Relaxed structures: Ta3Nb2Fe

In Ta3Nb2Fe, the spins of the Fe atoms were started parallel, alternating in sign from one plane of Fe to the next, or absent. Indices refer to the conventional cell of the ordered crystal (Cmmm). The atoms, the lattice and the sizes of the moments relaxed in each state.

Ta3Nb2Fe (Cmmm), spins ferromagnetic, relaxed in PBEsol:
{"group": "Cmmm", "cell": {"a": 4.511, "b": 13.549, "c": 3.202}, "sites": [["Fe", "2c", 0, 0.5, 0.5], ["Nb", "4i", 0, 0.3421, 0], ["Ta", "2a", 0, 0, 0], ["Ta", "4j", 0, 0.167, 0.5]]}

Ta3Nb2Fe (Cmmm), spins alternating (001) planes, relaxed in r2SCAN:
{"group": "Cmmm", "cell": {"a": 4.506, "b": 13.888, "c": 3.236}, "sites": [["Fe", "2c", 0, 0.5, 0.5], ["Nb", "4i", 0, 0.3415, 0], ["Ta", "2a", 0, 0, 0], ["Ta", "4j", 0, 0.1675, 0.5]]}

Ta3Nb2Fe (Cmmm), spins alternating (001) planes, relaxed in PBEsol:
{"group": "Cmmm", "cell": {"a": 4.515, "b": 13.55, "c": 3.202}, "sites": [["Fe", "2c", 0, 0.5, 0.5], ["Nb", "4i", 0, 0.3421, 0], ["Ta", "2a", 0, 0, 0], ["Ta", "4j", 0, 0.1671, 0.5]]}

Ta3Nb2Fe (Cmmm), spins alternating (010) planes, relaxed in r2SCAN:
{"group": "Cmmm", "cell": {"a": 4.533, "b": 13.768, "c": 3.249}, "sites": [["Fe", "2c", 0, 0.5, 0.5], ["Nb", "4i", 0, 0.3412, 0], ["Ta", "2a", 0, 0, 0], ["Ta", "4j", 0, 0.1674, 0.5]]}

Ta3Nb2Fe (Cmmm), spins alternating (010) planes, relaxed in PBEsol:
{"group": "Cmmm", "cell": {"a": 4.519, "b": 13.531, "c": 3.202}, "sites": [["Fe", "2c", 0, 0.5, 0.5], ["Nb", "4i", 0, 0.3421, 0], ["Ta", "2a", 0, 0, 0], ["Ta", "4j", 0, 0.167, 0.5]]}

Ta3Nb2Fe (started in Cmmm), spins alternating (110) planes, relaxed in r2SCAN:
{"group": "P2/m", "cell": {"a": 4.504, "b": 3.253, "c": 7.272, "beta": 107.95}, "sites": [["Fe", "1e", 0.5, 0.5, 0], ["Nb", "2m", 0.3413, 0, 0.6815], ["Ta", "1a", 0, 0, 0], ["Ta", "2n", 0.1676, 0.5, 0.3344]]}

Ta3Nb2Fe (started in Cmmm), spins alternating (110) planes, relaxed in PBEsol:
{"group": "P2/m", "cell": {"a": 4.512, "b": 3.201, "c": 7.146, "beta": 108.39}, "sites": [["Fe", "1e", 0.5, 0.5, 0], ["Nb", "2m", 0.3421, 0, 0.6842], ["Ta", "1a", 0, 0, 0], ["Ta", "2n", 0.1671, 0.5, 0.3341]]}

Ta3Nb2Fe (Cmmm), no spin, relaxed in r2SCAN:
{"group": "Cmmm", "cell": {"a": 4.521, "b": 13.767, "c": 3.214}, "sites": [["Fe", "2c", 0, 0.5, 0.5], ["Nb", "4i", 0, 0.3423, 0], ["Ta", "2a", 0, 0, 0], ["Ta", "4j", 0, 0.1672, 0.5]]}

Ta3Nb2Fe (Cmmm), no spin, relaxed in PBEsol:
{"group": "Cmmm", "cell": {"a": 4.511, "b": 13.553, "c": 3.199}, "sites": [["Fe", "2c", 0, 0.5, 0.5], ["Nb", "4i", 0, 0.3421, 0], ["Ta", "2a", 0, 0, 0], ["Ta", "4j", 0, 0.1669, 0.5]]}
